Ba2SbTaO6 (P4/mmm)

Ba2SbTaO6 was derived from Pb2BiTaO6 (P4/mmm; itself made from SrTiO3 by substitution) by replacing Pb by Ba, then replacing Bi by Sb.

How was it computed?
We optimised the atoms and lattice with plane-wave PBEsol, keeping the symmetry. For comparison we relaxed it with the machine-learned potential MACE-MPA-0.

Computing times, on virtual CPUs of a shared Intel Xeon (Granite Rapids) server
Method | k-points | One run
PBEsol | 8×8×4 | 31 s on 1 CPU
r2SCAN | 8×8×4 | 70 s on 1 CPU
HSE06 | 4×4×2 | 3.4 min on 1 CPU
MACE-MPA-0 | n/a | under 1 s on 1 CPU
One run is the wall time to compute the 10-atom cell from scratch, at fixed geometry with those k-points, plus any analysis of its bands, orbitals and charges, which differs between methods.

A machine-learned potential finds that this structure, once disturbed, distorts and gains at least 42 meV per atom. The density of states is a broadened average over interpolated bands, and can be 20% or more from the value at the Fermi level itself.

Where are the atoms?
The crystal is tetragonal (P4/mmm). Its primitive cell in fractional coordinates:
a, b, c = 4.186, 4.186, 8.496 Å; α, β, γ = 90°, 90°, 90°
O 0 0.5 0
O 0.5 0 0
O 0.5 0.5 0.7282
O 0 0.5 0.5
O 0.5 0 0.5
O 0.5 0.5 0.2718
Ta 0.5 0.5 0.5
Ba 0 0 0.7527
Ba 0 0 0.2473
Sb 0.5 0.5 0

What is known of its stability?
At 0 K, MACE-MPA-0 finds it unstable, with imaginary vibration at the zone centre (down to 150i cm⁻¹).

What does the calculation predict?
Property | PBEsol | MACE-MPA-0
Formation energy (eV/atom) | −2.525 | −2.625
Volume per atom (Å³) | 14.89 | 15.63
Bulk modulus (GPa) | 130 | 111
Density of states at E_F (states/eV per atom) | 0.12 | n/a
Shear modulus (GPa) | 66 | 54

It has no band gap in PBEsol, and the states at the Fermi level are mainly Ta d and O p.